Relaxed structures: Ir7RhNi2

A uniaxial stress strained Ir7RhNi2 along [0001]. Positive strain is tensile. The atoms and the rest of the lattice relaxed, so that the only stress is the imposed one.

Ir7RhNi2 (P3m1), relaxed in r2SCAN:
{"group": "P3m1", "cell": {"a": 2.71, "c": 21.324}, "sites": [["Ir", "1a", 0, 0, 0.1497], ["Ir", "1a", 0, 0, 0.3391], ["Ir", "1a", 0, 0, 0.547], ["Ir", "1a", 0, 0, 0.9602], ["Ir", "1c", "2/3", "1/3", 0.4423], ["Ir", "1c", "2/3", "1/3", 0.6506], ["Ir", "1c", "2/3", "1/3", 0.8577], ["Ni", "1c", "2/3", "1/3", 0.0555], ["Ni", "1c", "2/3", "1/3", 0.244], ["Rh", "1a", 0, 0, 0.754]]}

Ir7RhNi2 (P3m1), -3% uniaxial strain along [0001], relaxed in r2SCAN:
{"group": "P3m1", "cell": {"a": 2.736, "c": 20.685}, "sites": [["Ir", "1a", 0, 0, 0.1497], ["Ir", "1a", 0, 0, 0.3384], ["Ir", "1a", 0, 0, 0.547], ["Ir", "1a", 0, 0, 0.9609], ["Ir", "1c", "2/3", "1/3", 0.442], ["Ir", "1c", "2/3", "1/3", 0.6508], ["Ir", "1c", "2/3", "1/3", 0.8578], ["Ni", "1c", "2/3", "1/3", 0.0558], ["Ni", "1c", "2/3", "1/3", 0.2436], ["Rh", "1a", 0, 0, 0.7542]]}

Ir7RhNi2 (P3m1), -3% uniaxial strain along [0001], relaxed in PBEsol:
{"group": "P3m1", "cell": {"a": 2.722, "c": 20.654}, "sites": [["Ir", "1a", 0, 0, 0.1496], ["Ir", "1a", 0, 0, 0.3387], ["Ir", "1a", 0, 0, 0.5471], ["Ir", "1a", 0, 0, 0.9605], ["Ir", "1c", "2/3", "1/3", 0.4423], ["Ir", "1c", "2/3", "1/3", 0.6509], ["Ir", "1c", "2/3", "1/3", 0.8574], ["Ni", "1c", "2/3", "1/3", 0.0555], ["Ni", "1c", "2/3", "1/3", 0.2438], ["Rh", "1a", 0, 0, 0.7541]]}

Ir7RhNi2 (P3m1), -3% uniaxial strain along [0001], relaxed in HSE06:
{"group": "P3m1", "cell": {"a": 2.723, "c": 20.586}, "sites": [["Ir", "1a", 0, 0, 0.1496], ["Ir", "1a", 0, 0, 0.3389], ["Ir", "1a", 0, 0, 0.5472], ["Ir", "1a", 0, 0, 0.9602], ["Ir", "1c", "2/3", "1/3", 0.4418], ["Ir", "1c", "2/3", "1/3", 0.6508], ["Ir", "1c", "2/3", "1/3", 0.858], ["Ni", "1c", "2/3", "1/3", 0.0561], ["Ni", "1c", "2/3", "1/3", 0.2435], ["Rh", "1a", 0, 0, 0.754]]}

Ir7RhNi2 (P3m1), -1.5% uniaxial strain along [0001], relaxed in r2SCAN:
{"group": "P3m1", "cell": {"a": 2.722, "c": 21.005}, "sites": [["Ir", "1a", 0, 0, 0.1497], ["Ir", "1a", 0, 0, 0.3388], ["Ir", "1a", 0, 0, 0.547], ["Ir", "1a", 0, 0, 0.9605], ["Ir", "1c", "2/3", "1/3", 0.4422], ["Ir", "1c", "2/3", "1/3", 0.6507], ["Ir", "1c", "2/3", "1/3", 0.8576], ["Ni", "1c", "2/3", "1/3", 0.0556], ["Ni", "1c", "2/3", "1/3", 0.2438], ["Rh", "1a", 0, 0, 0.754]]}

Ir7RhNi2 (P3m1), -1.5% uniaxial strain along [0001], relaxed in PBEsol:
{"group": "P3m1", "cell": {"a": 2.709, "c": 20.974}, "sites": [["Ir", "1a", 0, 0, 0.1496], ["Ir", "1a", 0, 0, 0.3392], ["Ir", "1a", 0, 0, 0.5472], ["Ir", "1a", 0, 0, 0.96], ["Ir", "1c", "2/3", "1/3", 0.4425], ["Ir", "1c", "2/3", "1/3", 0.6509], ["Ir", "1c", "2/3", "1/3", 0.8572], ["Ni", "1c", "2/3", "1/3", 0.0553], ["Ni", "1c", "2/3", "1/3", 0.244], ["Rh", "1a", 0, 0, 0.7539]]}

Ir7RhNi2 (P3m1), -1.5% uniaxial strain along [0001], relaxed in HSE06:
{"group": "P3m1", "cell": {"a": 2.709, "c": 20.905}, "sites": [["Ir", "1a", 0, 0, 0.1497], ["Ir", "1a", 0, 0, 0.3394], ["Ir", "1a", 0, 0, 0.5471], ["Ir", "1a", 0, 0, 0.9599], ["Ir", "1c", "2/3", "1/3", 0.4419], ["Ir", "1c", "2/3", "1/3", 0.6504], ["Ir", "1c", "2/3", "1/3", 0.858], ["Ni", "1c", "2/3", "1/3", 0.056], ["Ni", "1c", "2/3", "1/3", 0.2438], ["Rh", "1a", 0, 0, 0.7538]]}

Ir7RhNi2 (P3m1), +1.5% uniaxial strain along [0001], relaxed in r2SCAN:
{"group": "P3m1", "cell": {"a": 2.698, "c": 21.644}, "sites": [["Ir", "1a", 0, 0, 0.1498], ["Ir", "1a", 0, 0, 0.3394], ["Ir", "1a", 0, 0, 0.5469], ["Ir", "1a", 0, 0, 0.96], ["Ir", "1c", "2/3", "1/3", 0.4423], ["Ir", "1c", "2/3", "1/3", 0.6503], ["Ir", "1c", "2/3", "1/3", 0.8578], ["Ni", "1c", "2/3", "1/3", 0.0554], ["Ni", "1c", "2/3", "1/3", 0.2441], ["Rh", "1a", 0, 0, 0.7539]]}

Ir7RhNi2 (P3m1), +1.5% uniaxial strain along [0001], relaxed in PBEsol:
{"group": "P3m1", "cell": {"a": 2.686, "c": 21.612}, "sites": [["Ir", "1a", 0, 0, 0.1497], ["Ir", "1a", 0, 0, 0.34], ["Ir", "1a", 0, 0, 0.5471], ["Ir", "1a", 0, 0, 0.9594], ["Ir", "1c", "2/3", "1/3", 0.4428], ["Ir", "1c", "2/3", "1/3", 0.6505], ["Ir", "1c", "2/3", "1/3", 0.8572], ["Ni", "1c", "2/3", "1/3", 0.0551], ["Ni", "1c", "2/3", "1/3", 0.2444], ["Rh", "1a", 0, 0, 0.7537]]}

Ir7RhNi2 (P3m1), +1.5% uniaxial strain along [0001], relaxed in HSE06:
{"group": "P3m1", "cell": {"a": 2.686, "c": 21.541}, "sites": [["Ir", "1a", 0, 0, 0.1497], ["Ir", "1a", 0, 0, 0.34], ["Ir", "1a", 0, 0, 0.547], ["Ir", "1a", 0, 0, 0.9595], ["Ir", "1c", "2/3", "1/3", 0.442], ["Ir", "1c", "2/3", "1/3", 0.65], ["Ir", "1c", "2/3", "1/3", 0.8581], ["Ni", "1c", "2/3", "1/3", 0.056], ["Ni", "1c", "2/3", "1/3", 0.244], ["Rh", "1a", 0, 0, 0.7537]]}

Ir7RhNi2 (P3m1), +3% uniaxial strain along [0001], relaxed in r2SCAN:
{"group": "P3m1", "cell": {"a": 2.688, "c": 21.964}, "sites": [["Ir", "1a", 0, 0, 0.1499], ["Ir", "1a", 0, 0, 0.3399], ["Ir", "1a", 0, 0, 0.5468], ["Ir", "1a", 0, 0, 0.9597], ["Ir", "1c", "2/3", "1/3", 0.4425], ["Ir", "1c", "2/3", "1/3", 0.65], ["Ir", "1c", "2/3", "1/3", 0.8578], ["Ni", "1c", "2/3", "1/3", 0.0554], ["Ni", "1c", "2/3", "1/3", 0.2444], ["Rh", "1a", 0, 0, 0.7537]]}

Ir7RhNi2 (P3m1), +3% uniaxial strain along [0001], relaxed in PBEsol:
{"group": "P3m1", "cell": {"a": 2.676, "c": 21.932}, "sites": [["Ir", "1a", 0, 0, 0.1498], ["Ir", "1a", 0, 0, 0.3405], ["Ir", "1a", 0, 0, 0.5471], ["Ir", "1a", 0, 0, 0.959], ["Ir", "1c", "2/3", "1/3", 0.443], ["Ir", "1c", "2/3", "1/3", 0.6502], ["Ir", "1c", "2/3", "1/3", 0.8571], ["Ni", "1c", "2/3", "1/3", 0.0549], ["Ni", "1c", "2/3", "1/3", 0.2447], ["Rh", "1a", 0, 0, 0.7535]]}

Ir7RhNi2 (P3m1), +3% uniaxial strain along [0001], relaxed in HSE06:
{"group": "P3m1", "cell": {"a": 2.676, "c": 21.86}, "sites": [["Ir", "1a", 0, 0, 0.1497], ["Ir", "1a", 0, 0, 0.3402], ["Ir", "1a", 0, 0, 0.5473], ["Ir", "1a", 0, 0, 0.9593], ["Ir", "1c", "2/3", "1/3", 0.4419], ["Ir", "1c", "2/3", "1/3", 0.65], ["Ir", "1c", "2/3", "1/3", 0.8583], ["Ni", "1c", "2/3", "1/3", 0.0561], ["Ni", "1c", "2/3", "1/3", 0.2437], ["Rh", "1a", 0, 0, 0.7536]]}

Ir7RhNi2 (P3m1), +3% uniaxial strain along [0001], other dimensions held, relaxed in r2SCAN:
{"group": "P3m1", "cell": {"a": 2.71, "c": 21.964}, "sites": [["Ir", "1a", 0, 0, 0.1499], ["Ir", "1a", 0, 0, 0.3401], ["Ir", "1a", 0, 0, 0.5468], ["Ir", "1a", 0, 0, 0.9595], ["Ir", "1c", "2/3", "1/3", 0.4426], ["Ir", "1c", "2/3", "1/3", 0.65], ["Ir", "1c", "2/3", "1/3", 0.8577], ["Ni", "1c", "2/3", "1/3", 0.0553], ["Ni", "1c", "2/3", "1/3", 0.2445], ["Rh", "1a", 0, 0, 0.7537]]}

Ir7RhNi2 (P3m1), +3% uniaxial strain along [0001], other dimensions held, relaxed in PBEsol:
{"group": "P3m1", "cell": {"a": 2.697, "c": 21.932}, "sites": [["Ir", "1a", 0, 0, 0.1498], ["Ir", "1a", 0, 0, 0.3407], ["Ir", "1a", 0, 0, 0.5472], ["Ir", "1a", 0, 0, 0.9588], ["Ir", "1c", "2/3", "1/3", 0.4431], ["Ir", "1c", "2/3", "1/3", 0.6502], ["Ir", "1c", "2/3", "1/3", 0.8571], ["Ni", "1c", "2/3", "1/3", 0.0549], ["Ni", "1c", "2/3", "1/3", 0.2448], ["Rh", "1a", 0, 0, 0.7535]]}

Ir7RhNi2 (P3m1), +3% uniaxial strain along [0001], other dimensions held, relaxed in HSE06:
{"group": "P3m1", "cell": {"a": 2.697, "c": 21.86}, "sites": [["Ir", "1a", 0, 0, 0.1498], ["Ir", "1a", 0, 0, 0.3406], ["Ir", "1a", 0, 0, 0.5472], ["Ir", "1a", 0, 0, 0.959], ["Ir", "1c", "2/3", "1/3", 0.442], ["Ir", "1c", "2/3", "1/3", 0.6497], ["Ir", "1c", "2/3", "1/3", 0.8582], ["Ni", "1c", "2/3", "1/3", 0.0561], ["Ni", "1c", "2/3", "1/3", 0.244], ["Rh", "1a", 0, 0, 0.7534]]}
